Relaxed structures from a DFT study of Gd on Si's site in Si (Fd-3m)

They can include metastable forms and reference structures, such as a clean host or a free molecule. Learned potentials proposed many of the starting structures, and made any amorphous part.

A periodic cell (GdSi53, charge -1), relaxed in r2SCAN:
54
Lattice="8.1665 -8.1665 0 8.1665 0 8.1665 0 -8.1665 8.1665" pbc="T T T"
Gd 8.463 -7.098 1.492
Si 4.847 -3.473 2.008
Si 2.202 -0.807 1.992
Si 6.673 -5.294 2.831
Si 8.927 -10.234 3.355
Si 3.429 -4.765 3.395
Si 6.091 -7.53 3.461
Si 7.56 -8.874 4.717
Si 10.259 -6.186 4.721
Si 2.055 -3.424 4.739
Si 4.812 -0.677 4.742
Si 4.748 -6.123 4.802
Si 7.511 -3.372 4.807
Si 8.912 -12.956 6.104
Si 6.157 -10.217 6.08
Si 11.604 -10.223 6.091
Si 8.875 -7.498 6.114
Si 6.135 -4.756 6.146
Si 3.374 -7.467 6.17
Si 7.547 -11.572 7.418
Si 4.787 -8.859 7.439
Si 12.952 -6.173 7.416
Si 10.241 -3.411 7.44
Si 10.242 -8.868 7.459
Si 1.95 -6.193 7.523
Si 7.507 -6.13 7.471
Si 4.777 -3.397 7.497
Si 7.58 -0.571 7.522
Si 6.179 -12.972 8.73
Si 11.558 -12.964 8.775
Si 3.501 -10.29 8.798
Si 8.863 -10.216 8.832
Si 14.343 -10.181 8.775
Si 6.144 -7.507 8.823
Si 11.591 -7.486 8.829
Si 8.883 -4.766 8.82
Si 10.239 -11.586 10.169
Si 7.5 -8.86 10.197
Si 12.963 -8.861 10.165
Si 4.77 -6.133 10.159
Si 10.232 -6.125 10.195
Si 7.516 -3.388 10.158
Si 11.626 -15.712 11.529
Si 14.329 -12.946 11.51
Si 8.909 -12.893 11.629
Si 6.143 -10.231 11.567
Si 11.585 -10.207 11.559
Si 8.869 -7.495 11.559
Si 12.967 -11.588 12.876
Si 10.23 -8.848 12.929
Si 7.506 -6.123 12.908
Si 11.6 -12.947 14.246
Si 14.34 -15.696 14.271
Si 8.854 -10.162 14.34

A periodic cell (GdSi53, charge +1), relaxed in r2SCAN:
54
Lattice="8.1665 -8.1665 0 8.1665 0 8.1665 0 -8.1665 8.1665" pbc="T T T"
Gd 8.842 -7.478 1.734
Si 4.771 -3.407 2.087
Si 6.968 -5.608 2.299
Si 2.547 -1.185 2.284
Si 8.863 -10.307 3.395
Si 6.02 -7.467 3.397
Si 3.377 -4.791 3.408
Si 7.527 -8.805 4.656
Si 10.165 -6.169 4.65
Si 4.703 -6.125 4.821
Si 2.044 -3.459 4.817
Si 7.486 -3.338 4.824
Si 4.828 -0.679 4.82
Si 6.142 -10.19 6.004
Si 11.583 -10.218 6.115
Si 8.847 -7.485 6.085
Si 6.113 -4.752 6.116
Si 8.852 -12.998 6.159
Si 3.331 -7.482 6.165
Si 7.517 -11.509 7.39
Si 4.819 -8.821 7.394
Si 10.211 -8.845 7.438
Si 7.487 -6.123 7.439
Si 12.877 -6.149 7.39
Si 10.186 -3.459 7.391
Si 4.763 -3.403 7.486
Si 1.906 -6.253 7.586
Si 7.619 -0.55 7.588
Si 6.035 -12.833 8.636
Si 3.504 -10.309 8.643
Si 11.532 -12.966 8.763
Si 8.842 -10.187 8.812
Si 14.328 -10.172 8.764
Si 6.145 -7.493 8.811
Si 11.553 -7.476 8.811
Si 8.855 -4.78 8.812
Si 10.218 -11.559 10.131
Si 12.923 -8.854 10.132
Si 4.773 -6.116 10.13
Si 7.479 -3.41 10.133
Si 7.498 -8.835 10.182
Si 10.199 -6.133 10.181
Si 14.302 -12.941 11.521
Si 11.56 -10.197 11.522
Si 11.672 -15.674 11.558
Si 8.828 -12.827 11.563
Si 6.155 -10.178 11.575
Si 8.849 -7.485 11.561
Si 12.931 -11.569 12.841
Si 10.213 -8.849 12.906
Si 7.484 -6.12 12.904
Si 11.55 -12.951 14.166
Si 14.365 -15.655 14.328
Si 8.847 -10.137 14.33

A periodic cell (GdSi53, atomic moments summing to 0.4 μB), relaxed in r2SCAN:
54
Lattice="8.1665 -8.1665 0 8.1665 0 8.1665 0 -8.1665 8.1665" pbc="T T T"
Gd 8.605 -7.237 1.626
Si 4.905 -3.53 2.064
Si 2.339 -0.95 2.067
Si 6.766 -5.38 2.618
Si 8.891 -10.237 3.364
Si 3.414 -4.785 3.418
Si 6.032 -7.483 3.459
Si 7.537 -8.824 4.699
Si 10.212 -6.164 4.7
Si 2.055 -3.413 4.756
Si 4.801 -0.678 4.756
Si 4.697 -6.139 4.86
Si 7.519 -3.326 4.856
Si 8.906 -12.966 6.11
Si 6.151 -10.198 6.053
Si 11.597 -10.215 6.103
Si 8.862 -7.481 6.112
Si 6.124 -4.747 6.14
Si 3.337 -7.485 6.217
Si 7.558 -11.536 7.386
Si 4.8 -8.859 7.447
Si 12.921 -6.181 7.384
Si 10.239 -3.425 7.443
Si 10.232 -8.852 7.451
Si 7.498 -6.12 7.468
Si 4.772 -3.39 7.5
Si 1.918 -6.199 7.573
Si 7.583 -0.543 7.569
Si 6.172 -12.96 8.631
Si 11.548 -12.953 8.78
Si 3.567 -10.359 8.777
Si 8.857 -10.197 8.825
Si 14.334 -10.168 8.782
Si 6.144 -7.497 8.827
Si 11.575 -7.476 8.823
Si 8.875 -4.766 8.825
Si 10.231 -11.561 10.161
Si 7.504 -8.846 10.198
Si 12.941 -8.847 10.16
Si 4.772 -6.115 10.153
Si 10.221 -6.126 10.197
Si 7.499 -3.39 10.153
Si 11.626 -15.68 11.533
Si 14.32 -12.938 11.52
Si 8.872 -12.831 11.624
Si 6.164 -10.211 11.583
Si 11.572 -10.191 11.557
Si 8.866 -7.49 11.569
Si 12.954 -11.574 12.866
Si 10.222 -8.843 12.942
Si 7.5 -6.118 12.908
Si 11.582 -12.941 14.218
Si 14.35 -15.693 14.275
Si 8.864 -10.131 14.38

A periodic cell (GdSi53, atomic moments summing to 0.4 μB), relaxed in r2SCAN:
54
Lattice="8.1665 -8.1665 0 8.1665 0 8.1665 0 -8.1665 8.1665" pbc="T T T"
Gd 8.958 -7.639 1.627
Si 4.678 -3.353 2.002
Si 7.101 -5.768 2.199
Si 2.658 -1.318 2.511
Si 8.818 -10.316 3.431
Si 6.038 -7.488 3.388
Si 3.372 -4.773 3.385
Si 7.483 -8.829 4.694
Si 10.156 -6.15 4.691
Si 4.705 -6.137 4.765
Si 2.014 -3.48 4.815
Si 7.468 -3.371 4.761
Si 4.808 -0.683 4.81
Si 6.107 -10.213 6.046
Si 11.562 -10.231 6.111
Si 3.329 -7.453 6.128
Si 8.828 -7.497 6.099
Si 6.091 -4.758 6.091
Si 8.841 -13.01 6.171
Si 7.477 -11.56 7.413
Si 10.194 -8.863 7.45
Si 4.764 -8.812 7.386
Si 7.456 -6.125 7.437
Si 12.888 -6.146 7.408
Si 10.144 -3.434 7.382
Si 4.749 -3.411 7.479
Si 1.927 -6.25 7.568
Si 7.585 -0.599 7.559
Si 3.391 -10.229 8.647
Si 5.996 -12.838 8.709
Si 11.523 -12.969 8.766
Si 8.816 -10.213 8.812
Si 14.303 -10.19 8.767
Si 6.113 -7.502 8.808
Si 11.543 -7.485 8.809
Si 8.834 -4.782 8.805
Si 10.201 -11.578 10.139
Si 12.911 -8.865 10.139
Si 4.75 -6.123 10.139
Si 7.459 -3.418 10.141
Si 7.465 -8.855 10.181
Si 10.187 -6.134 10.179
Si 14.287 -12.956 11.536
Si 6.096 -10.21 11.547
Si 11.535 -10.202 11.524
Si 8.825 -7.494 11.548
Si 11.646 -15.649 11.595
Si 8.819 -12.872 11.551
Si 12.908 -11.577 12.851
Si 10.188 -8.849 12.909
Si 7.471 -6.14 12.919
Si 11.539 -12.944 14.207
Si 14.339 -15.68 14.337
Si 8.79 -10.164 14.286

A periodic cell (GdSi127, atomic moments summing to 0.5 μB), relaxed in r2SCAN:
128
Lattice="10.8887 -10.8887 0 10.8887 0 10.8887 0 -10.8887 10.8887" pbc="T T T"
Gd 11.307 -9.964 1.564
Si 7.527 -6.167 2.04
Si 4.82 -3.456 2.051
Si 2.305 -0.939 2.106
Si 9.493 -8.13 2.642
Si 11.601 -12.966 3.399
Si 6.127 -7.496 3.413
Si 3.406 -4.769 3.412
Si 8.762 -10.224 3.468
Si 10.247 -11.559 4.744
Si 12.924 -8.887 4.743
Si 7.431 -8.85 4.835
Si 4.769 -6.13 4.77
Si 10.213 -6.074 4.832
Si 2.044 -3.423 4.793
Si 7.494 -3.408 4.769
Si 4.788 -0.683 4.793
Si 11.574 -15.668 6.141
Si 8.857 -12.926 6.097
Si 14.296 -12.933 6.134
Si 11.572 -10.21 6.141
Si 3.407 -7.495 6.135
Si 8.847 -7.486 6.149
Si 6.13 -4.768 6.133
Si 6.083 -10.216 6.188
Si 10.215 -14.28 7.471
Si 7.501 -11.576 7.48
Si 12.936 -11.573 7.493
Si 4.727 -8.856 7.539
Si 15.644 -8.852 7.471
Si 10.211 -8.849 7.5
Si 2.048 -6.136 7.49
Si 7.486 -6.124 7.505
Si 12.936 -6.141 7.479
Si 4.768 -3.407 7.493
Si 10.218 -3.367 7.537
Si 7.497 -0.688 7.489
Si 8.851 -15.643 8.831
Si 6.147 -12.939 8.841
Si 11.609 -18.396 8.855
Si 14.296 -15.66 8.853
Si 11.571 -12.933 8.851
Si 17.021 -12.935 8.853
Si 3.354 -10.193 8.91
Si 8.85 -10.215 8.855
Si 14.295 -10.209 8.851
Si 6.118 -7.487 8.864
Si 11.576 -7.489 8.856
Si 8.848 -4.757 8.864
Si 10.253 -16.988 10.158
Si 7.496 -14.3 10.211
Si 12.937 -14.292 10.207
Si 4.789 -11.565 10.186
Si 10.214 -11.573 10.214
Si 15.655 -11.574 10.207
Si 7.488 -8.85 10.212
Si 12.935 -8.852 10.213
Si 18.351 -8.891 10.156
Si 4.767 -6.12 10.226
Si 10.212 -6.125 10.212
Si 15.662 -6.134 10.211
Si 7.481 -3.407 10.226
Si 12.929 -3.429 10.185
Si 1.955 -8.894 10.287
Si 10.254 -0.6 10.28
Si 8.826 -18.353 11.42
Si 14.278 -18.39 11.529
Si 3.52 -13.048 11.496
Si 19.751 -12.918 11.53
Si 6.156 -15.684 11.57
Si 17.014 -15.653 11.577
Si 11.57 -15.645 11.573
Si 8.852 -12.936 11.576
Si 14.294 -12.932 11.575
Si 6.131 -10.215 11.575
Si 11.574 -10.212 11.578
Si 17.007 -10.208 11.572
Si 8.851 -7.489 11.573
Si 14.297 -7.49 11.576
Si 11.577 -4.769 11.575
Si 12.949 -17.008 12.907
Si 10.213 -14.291 12.939
Si 15.653 -14.291 12.937
Si 7.493 -11.572 12.935
Si 12.935 -11.574 12.936
Si 18.371 -11.584 12.906
Si 15.652 -8.851 12.938
Si 4.761 -8.841 12.912
Si 10.212 -8.849 12.935
Si 7.489 -6.127 12.932
Si 12.935 -6.13 12.935
Si 10.204 -3.398 12.913
Si 14.331 -21.129 14.288
Si 17.016 -18.385 14.289
Si 8.857 -15.658 14.301
Si 14.287 -15.65 14.304
Si 19.747 -15.655 14.289
Si 6.134 -12.933 14.301
Si 11.573 -12.931 14.304
Si 17.013 -12.924 14.303
Si 8.853 -10.212 14.299
Si 14.292 -10.212 14.303
Si 11.575 -7.491 14.3
Si 11.59 -18.295 14.352
Si 15.658 -17.017 15.643
Si 18.379 -14.296 15.642
Si 12.932 -14.287 15.67
Si 10.216 -11.568 15.662
Si 15.649 -11.57 15.669
Si 7.491 -8.85 15.655
Si 12.931 -8.854 15.662
Si 10.213 -6.129 15.656
Si 17.031 -21.101 17.029
Si 14.288 -18.385 16.986
Si 19.746 -18.385 17.02
Si 17.017 -15.656 17.011
Si 8.857 -12.935 17.023
Si 14.288 -12.926 17.037
Si 11.574 -10.212 17.032
Si 11.577 -15.613 17.074
Si 18.38 -17.018 18.367
Si 15.659 -14.298 18.376
Si 12.93 -11.567 18.405
Si 10.213 -8.851 18.392
Si 19.757 -21.138 19.741
Si 17.006 -18.378 19.72
Si 14.301 -15.677 19.727
Si 11.557 -12.884 19.795

A periodic cell (GdSi127, charge -1), relaxed in r2SCAN:
128
Lattice="10.8887 -10.8887 0 10.8887 0 10.8887 0 -10.8887 10.8887" pbc="T T T"
Gd 11.156 -9.819 1.409
Si 7.505 -6.143 2.032
Si 4.797 -3.435 2.043
Si 2.174 -0.807 2.031
Si 9.384 -8.02 2.833
Si 11.626 -12.948 3.394
Si 6.129 -7.493 3.4
Si 3.411 -4.768 3.407
Si 8.79 -10.243 3.457
Si 10.242 -11.586 4.753
Si 7.452 -8.853 4.804
Si 12.948 -8.881 4.752
Si 4.77 -6.134 4.764
Si 10.215 -6.093 4.8
Si 2.044 -3.423 4.781
Si 7.499 -3.41 4.764
Si 4.787 -0.683 4.78
Si 11.573 -15.66 6.129
Si 8.852 -12.93 6.117
Si 14.3 -12.937 6.126
Si 11.569 -10.207 6.131
Si 3.41 -7.491 6.131
Si 8.848 -7.486 6.13
Si 6.131 -4.77 6.128
Si 6.084 -10.203 6.171
Si 10.21 -14.293 7.483
Si 7.486 -11.569 7.479
Si 12.936 -11.574 7.487
Si 4.73 -8.855 7.531
Si 10.205 -8.844 7.495
Si 15.655 -8.847 7.482
Si 2.044 -6.125 7.476
Si 7.492 -6.13 7.498
Si 12.931 -6.125 7.48
Si 4.769 -3.408 7.493
Si 10.218 -3.374 7.527
Si 7.485 -0.683 7.474
Si 11.607 -18.378 8.838
Si 8.846 -15.652 8.845
Si 14.295 -15.661 8.848
Si 6.135 -12.932 8.84
Si 11.569 -12.932 8.849
Si 17.021 -12.932 8.848
Si 8.848 -10.214 8.848
Si 14.294 -10.206 8.848
Si 11.576 -7.486 8.848
Si 3.361 -10.193 8.895
Si 6.121 -7.486 8.855
Si 8.848 -4.759 8.856
Si 10.237 -17.013 10.176
Si 7.482 -14.296 10.209
Si 12.931 -14.298 10.21
Si 4.769 -11.572 10.197
Si 10.209 -11.573 10.214
Si 15.658 -11.569 10.21
Si 7.487 -8.851 10.21
Si 18.375 -8.876 10.176
Si 12.934 -8.847 10.214
Si 4.775 -6.118 10.221
Si 10.214 -6.124 10.211
Si 15.659 -6.12 10.21
Si 7.478 -3.413 10.22
Si 12.935 -3.407 10.197
Si 10.212 -0.637 10.237
Si 1.99 -8.853 10.252
Si 8.836 -18.363 11.49
Si 14.296 -18.381 11.539
Si 3.475 -13.001 11.546
Si 19.743 -12.934 11.537
Si 6.138 -15.664 11.574
Si 11.564 -15.654 11.574
Si 17.011 -15.65 11.58
Si 8.843 -12.935 11.57
Si 14.29 -12.929 11.568
Si 6.123 -10.214 11.569
Si 11.572 -10.211 11.574
Si 17.016 -10.203 11.574
Si 8.851 -7.488 11.569
Si 14.297 -7.482 11.57
Si 11.576 -4.76 11.569
Si 12.953 -17.013 12.911
Si 10.21 -14.284 12.937
Si 15.648 -14.287 12.937
Si 7.486 -11.571 12.933
Si 12.933 -11.572 12.938
Si 18.376 -11.59 12.912
Si 4.754 -8.854 12.927
Si 10.211 -8.848 12.935
Si 15.647 -8.848 12.937
Si 7.489 -6.126 12.932
Si 12.934 -6.124 12.932
Si 10.217 -3.389 12.926
Si 14.314 -21.152 14.284
Si 17.011 -18.381 14.284
Si 11.607 -18.319 14.341
Si 8.857 -15.657 14.286
Si 14.287 -15.649 14.298
Si 19.745 -15.647 14.283
Si 6.133 -12.94 14.296
Si 11.574 -12.931 14.301
Si 17.011 -12.926 14.297
Si 8.85 -10.213 14.295
Si 14.293 -10.211 14.3
Si 11.575 -7.487 14.295
Si 15.654 -17.017 15.647
Si 18.379 -14.292 15.646
Si 12.93 -14.29 15.669
Si 10.213 -11.57 15.661
Si 15.652 -11.568 15.668
Si 12.932 -8.851 15.662
Si 7.486 -8.847 15.651
Si 10.21 -6.123 15.651
Si 17.022 -21.1 17.017
Si 14.291 -18.379 17.005
Si 19.742 -18.379 17.012
Si 17.015 -15.654 17.01
Si 8.854 -12.938 17.02
Si 14.288 -12.926 17.022
Si 11.569 -10.208 17.027
Si 11.566 -15.615 17.056
Si 18.378 -17.016 18.37
Si 15.655 -14.293 18.372
Si 12.93 -11.567 18.394
Si 10.207 -8.844 18.387
Si 19.737 -21.134 19.721
Si 17.014 -18.373 19.734
Si 14.296 -15.662 19.729
Si 11.557 -12.895 19.776

A periodic cell (GdSi127, charge +1), relaxed in r2SCAN:
128
Lattice="10.8887 -10.8887 0 10.8887 0 10.8887 0 -10.8887 10.8887" pbc="T T T"
Gd 11.569 -10.206 1.612
Si 7.452 -6.089 2.049
Si 4.8 -3.437 2.05
Si 9.727 -8.365 2.328
Si 2.519 -1.158 2.322
Si 11.577 -13.006 3.425
Si 8.773 -10.203 3.425
Si 6.112 -7.485 3.398
Si 3.403 -4.777 3.398
Si 10.235 -11.545 4.742
Si 12.908 -8.872 4.742
Si 7.44 -8.829 4.812
Si 4.761 -6.128 4.773
Si 10.191 -6.078 4.811
Si 2.06 -3.45 4.812
Si 7.491 -3.398 4.774
Si 4.813 -0.699 4.812
Si 8.85 -12.929 6.085
Si 14.3 -12.938 6.138
Si 11.57 -10.208 6.138
Si 3.397 -7.491 6.13
Si 8.84 -7.478 6.138
Si 6.126 -4.764 6.123
Si 11.566 -15.686 6.152
Si 6.092 -10.211 6.152
Si 10.212 -14.278 7.463
Si 7.501 -11.566 7.462
Si 12.937 -11.575 7.49
Si 15.639 -8.851 7.463
Si 4.742 -8.845 7.511
Si 10.203 -8.841 7.49
Si 2.044 -6.147 7.511
Si 7.48 -6.117 7.499
Si 12.927 -6.14 7.462
Si 4.773 -3.409 7.498
Si 10.208 -3.382 7.511
Si 7.508 -0.682 7.51
Si 8.842 -15.634 8.817
Si 6.144 -12.934 8.817
Si 11.563 -12.928 8.843
Si 8.85 -10.215 8.843
Si 14.289 -10.201 8.843
Si 11.576 -7.489 8.843
Si 11.596 -18.411 8.877
Si 14.293 -15.658 8.852
Si 17.02 -12.93 8.853
Si 3.366 -10.182 8.878
Si 6.12 -7.484 8.852
Si 8.847 -4.758 8.853
Si 10.232 -16.979 10.16
Si 7.492 -14.285 10.198
Si 12.932 -14.287 10.201
Si 10.211 -11.568 10.21
Si 15.649 -11.569 10.2
Si 4.798 -11.546 10.16
Si 18.341 -8.871 10.159
Si 7.491 -8.847 10.201
Si 12.93 -8.848 10.21
Si 4.776 -6.113 10.217
Si 10.209 -6.129 10.201
Si 15.647 -6.13 10.198
Si 7.474 -3.415 10.217
Si 12.908 -3.437 10.159
Si 1.991 -8.897 10.299
Si 10.258 -0.629 10.3
Si 8.731 -18.258 11.427
Si 3.52 -13.048 11.427
Si 14.291 -18.375 11.536
Si 6.125 -15.652 11.542
Si 19.736 -12.929 11.535
Si 17.013 -15.653 11.579
Si 11.562 -15.638 11.562
Si 8.848 -12.93 11.566
Si 14.285 -12.922 11.563
Si 6.139 -10.216 11.563
Si 11.57 -10.208 11.571
Si 17 -10.201 11.563
Si 8.855 -7.493 11.563
Si 14.292 -7.486 11.566
Si 11.577 -4.777 11.563
Si 12.942 -16.999 12.9
Si 10.212 -14.28 12.93
Si 15.646 -14.285 12.921
Si 7.498 -11.566 12.93
Si 12.93 -11.567 12.932
Si 18.361 -11.581 12.901
Si 4.778 -8.836 12.901
Si 10.211 -8.848 12.932
Si 15.643 -8.85 12.93
Si 7.494 -6.132 12.921
Si 12.928 -6.135 12.93
Si 10.197 -3.416 12.9
Si 14.368 -21.105 14.315
Si 17.023 -18.38 14.286
Si 11.565 -18.3 14.314
Si 19.742 -15.662 14.286
Si 8.847 -15.638 14.286
Si 14.286 -15.643 14.287
Si 6.14 -12.931 14.286
Si 11.57 -12.924 14.295
Si 17.004 -12.925 14.287
Si 8.854 -10.208 14.296
Si 14.286 -10.207 14.296
Si 11.571 -7.491 14.296
Si 15.657 -17.01 15.626
Si 18.373 -14.294 15.626
Si 12.93 -14.284 15.655
Si 10.215 -11.564 15.66
Si 15.646 -11.569 15.656
Si 12.926 -8.852 15.66
Si 7.494 -8.848 15.654
Si 10.21 -6.132 15.655
Si 17.047 -21.093 17.04
Si 14.292 -18.375 16.974
Si 19.743 -18.381 17.019
Si 17.014 -15.652 16.997
Si 11.574 -15.62 17.039
Si 8.855 -12.924 17.02
Si 14.285 -12.924 17.02
Si 11.57 -10.208 17.03
Si 18.373 -17.012 18.358
Si 15.655 -14.294 18.359
Si 12.929 -11.568 18.396
Si 10.21 -8.849 18.395
Si 16.995 -18.369 19.705
Si 14.297 -15.672 19.705
Si 19.773 -21.123 19.766
Si 11.542 -12.893 19.767

A periodic cell (GdSi127, atomic moments summing to 0.4 μB), relaxed in r2SCAN:
128
Lattice="10.8887 -10.8887 0 10.8887 0 10.8887 0 -10.8887 10.8887" pbc="T T T"
Gd 11.317 -9.971 1.545
Si 7.513 -6.152 2.036
Si 4.819 -3.456 2.051
Si 2.306 -0.942 2.101
Si 9.5 -8.137 2.647
Si 11.611 -12.967 3.397
Si 6.125 -7.494 3.404
Si 3.409 -4.771 3.405
Si 8.765 -10.226 3.471
Si 10.244 -11.571 4.752
Si 12.934 -8.883 4.751
Si 7.429 -8.847 4.833
Si 4.768 -6.131 4.77
Si 10.209 -6.071 4.829
Si 2.05 -3.427 4.792
Si 7.495 -3.407 4.77
Si 4.79 -0.689 4.791
Si 11.576 -15.67 6.137
Si 8.852 -12.932 6.105
Si 14.298 -12.936 6.132
Si 11.571 -10.209 6.139
Si 3.411 -7.495 6.134
Si 8.845 -7.483 6.143
Si 6.129 -4.767 6.128
Si 6.08 -10.215 6.186
Si 10.217 -14.287 7.474
Si 7.498 -11.575 7.482
Si 12.938 -11.576 7.493
Si 4.73 -8.852 7.54
Si 15.65 -8.855 7.474
Si 10.207 -8.846 7.5
Si 2.048 -6.136 7.488
Si 7.484 -6.122 7.503
Si 12.936 -6.137 7.483
Si 4.77 -3.408 7.495
Si 10.215 -3.372 7.537
Si 7.496 -0.688 7.486
Si 14.296 -15.661 8.849
Si 8.848 -15.642 8.833
Si 6.143 -12.941 8.839
Si 17.022 -12.934 8.85
Si 11.609 -18.395 8.853
Si 11.569 -12.931 8.851
Si 3.358 -10.193 8.905
Si 8.849 -10.214 8.854
Si 14.293 -10.205 8.851
Si 6.122 -7.485 8.862
Si 11.576 -7.488 8.855
Si 8.847 -4.76 8.863
Si 10.247 -16.995 10.162
Si 7.492 -14.299 10.214
Si 12.935 -14.295 10.207
Si 4.784 -11.569 10.188
Si 10.212 -11.571 10.217
Si 15.657 -11.572 10.207
Si 7.488 -8.851 10.215
Si 18.357 -8.886 10.161
Si 12.933 -8.85 10.217
Si 4.775 -6.114 10.224
Si 10.213 -6.126 10.215
Si 15.661 -6.131 10.214
Si 7.475 -3.413 10.224
Si 12.931 -3.423 10.188
Si 1.98 -8.873 10.287
Si 10.233 -0.623 10.278
Si 8.817 -18.345 11.435
Si 14.295 -18.38 11.543
Si 3.526 -13.052 11.499
Si 19.742 -12.932 11.542
Si 6.15 -15.677 11.572
Si 17.013 -15.652 11.586
Si 11.566 -15.646 11.573
Si 8.848 -12.933 11.574
Si 14.29 -12.928 11.569
Si 6.13 -10.219 11.571
Si 11.573 -10.211 11.579
Si 17.009 -10.205 11.572
Si 8.855 -7.493 11.572
Si 14.296 -7.486 11.574
Si 11.58 -4.768 11.572
Si 12.949 -17.006 12.912
Si 10.214 -14.284 12.938
Si 15.648 -14.286 12.935
Si 7.494 -11.571 12.937
Si 12.934 -11.572 12.939
Si 18.369 -11.586 12.913
Si 10.213 -8.85 12.939
Si 15.646 -8.852 12.938
Si 4.765 -8.849 12.919
Si 7.493 -6.131 12.931
Si 12.933 -6.13 12.937
Si 10.21 -3.401 12.919
Si 14.33 -21.137 14.287
Si 17.018 -18.384 14.286
Si 8.857 -15.653 14.291
Si 19.746 -15.656 14.286
Si 14.288 -15.647 14.302
Si 6.136 -12.936 14.294
Si 11.574 -12.93 14.305
Si 17.009 -12.927 14.301
Si 8.854 -10.212 14.3
Si 14.291 -10.213 14.304
Si 11.575 -7.491 14.299
Si 11.591 -18.294 14.356
Si 15.66 -17.016 15.642
Si 18.378 -14.298 15.641
Si 12.931 -14.288 15.672
Si 10.214 -11.569 15.665
Si 15.649 -11.57 15.672
Si 7.49 -8.85 15.655
Si 12.932 -8.852 15.665
Si 10.213 -6.128 15.655
Si 17.032 -21.103 17.024
Si 14.294 -18.379 16.994
Si 19.745 -18.383 17.015
Si 17.018 -15.656 17.011
Si 8.858 -12.938 17.022
Si 14.288 -12.926 17.032
Si 11.572 -10.21 17.031
Si 11.577 -15.611 17.072
Si 18.381 -17.018 18.368
Si 15.658 -14.297 18.373
Si 12.929 -11.567 18.404
Si 10.21 -8.848 18.391
Si 19.755 -21.137 19.738
Si 17.005 -18.374 19.721
Si 14.302 -15.671 19.727
Si 11.556 -12.89 19.79

A periodic cell (GdSi53, charge -1), relaxed in r2SCAN:
54
Lattice="8.1665 -8.1665 0 8.1665 0 8.1665 0 -8.1665 8.1665" pbc="T T T"
Gd 8.888 -7.53 1.647
Si 4.748 -3.4 1.911
Si 6.991 -5.611 2.431
Si 2.645 -1.265 2.53
Si 3.42 -4.745 3.341
Si 8.813 -10.279 3.416
Si 6.046 -7.51 3.408
Si 7.496 -8.825 4.72
Si 4.708 -6.132 4.745
Si 10.193 -6.128 4.727
Si 7.497 -3.342 4.75
Si 4.816 -0.676 4.747
Si 2.038 -3.453 4.751
Si 8.898 -12.985 6.143
Si 6.122 -10.205 6.066
Si 11.572 -10.207 6.078
Si 8.846 -7.482 6.113
Si 3.344 -7.428 6.141
Si 6.122 -4.759 6.068
Si 7.519 -11.563 7.396
Si 4.765 -8.805 7.396
Si 12.927 -6.16 7.39
Si 4.764 -3.403 7.436
Si 10.168 -3.402 7.392
Si 10.219 -8.856 7.453
Si 7.471 -6.109 7.451
Si 1.94 -6.222 7.569
Si 7.591 -0.575 7.577
Si 6.088 -12.902 8.683
Si 11.55 -12.945 8.741
Si 3.41 -10.217 8.682
Si 14.309 -10.19 8.736
Si 8.834 -10.205 8.812
Si 6.125 -7.495 8.814
Si 11.567 -7.472 8.809
Si 8.857 -4.763 8.81
Si 10.232 -11.564 10.134
Si 12.934 -8.865 10.128
Si 4.762 -6.099 10.134
Si 7.464 -3.396 10.133
Si 7.477 -8.855 10.189
Si 10.208 -6.122 10.184
Si 14.311 -12.946 11.538
Si 6.093 -10.24 11.507
Si 11.552 -10.182 11.536
Si 8.842 -7.488 11.545
Si 11.644 -15.608 11.589
Si 8.883 -12.846 11.583
Si 12.931 -11.563 12.859
Si 10.196 -8.834 12.925
Si 7.493 -6.136 12.925
Si 11.571 -12.921 14.231
Si 14.348 -15.707 14.315
Si 8.791 -10.145 14.315

A periodic cell (GdSi53, charge -1), relaxed in r2SCAN:
54
Lattice="8.1665 -8.1665 0 8.1665 0 8.1665 0 -8.1665 8.1665" pbc="T T T"
Gd 8.146 -8.176 0.636
Si 4.843 -3.365 2.04
Si 2.224 -0.696 2.014
Si 7.522 -5.957 2.053
Si 8.939 -10.19 3.346
Si 6.187 -7.43 3.353
Si 3.458 -4.748 3.381
Si 7.553 -8.822 4.688
Si 4.784 -6.152 4.736
Si 10.268 -6.118 4.723
Si 2.054 -3.42 4.736
Si 7.55 -3.37 4.811
Si 4.832 -0.661 4.801
Si 8.911 -12.964 6.125
Si 6.19 -10.18 6.071
Si 11.592 -10.223 6.098
Si 3.401 -7.458 6.129
Si 8.899 -7.477 6.086
Si 6.15 -4.784 6.1
Si 6.777 -1.437 6.663
Si 7.537 -11.559 7.429
Si 10.239 -8.853 7.447
Si 4.808 -8.836 7.428
Si 7.521 -6.138 7.447
Si 1.858 -6.337 7.515
Si 12.981 -6.073 7.497
Si 4.67 -3.535 7.451
Si 10.306 -3.406 7.491
Si 11.455 -13.082 8.78
Si 14.181 -10.357 8.797
Si 3.512 -10.217 8.844
Si 8.886 -10.215 8.827
Si 6.158 -7.491 8.825
Si 11.603 -7.477 8.808
Si 8.895 -4.773 8.807
Si 6.166 -12.862 8.851
Si 10.243 -11.603 10.165
Si 7.522 -8.853 10.183
Si 12.978 -8.836 10.159
Si 4.765 -6.136 10.16
Si 10.254 -6.12 10.19
Si 7.533 -3.399 10.155
Si 14.32 -12.937 11.512
Si 11.61 -10.219 11.518
Si 8.884 -7.489 11.549
Si 11.626 -15.662 11.58
Si 8.896 -12.898 11.607
Si 6.189 -10.188 11.605
Si 12.99 -11.556 12.882
Si 10.276 -8.842 12.892
Si 7.532 -6.097 12.889
Si 14.327 -15.575 14.285
Si 11.634 -12.917 14.261
Si 8.975 -10.215 14.292
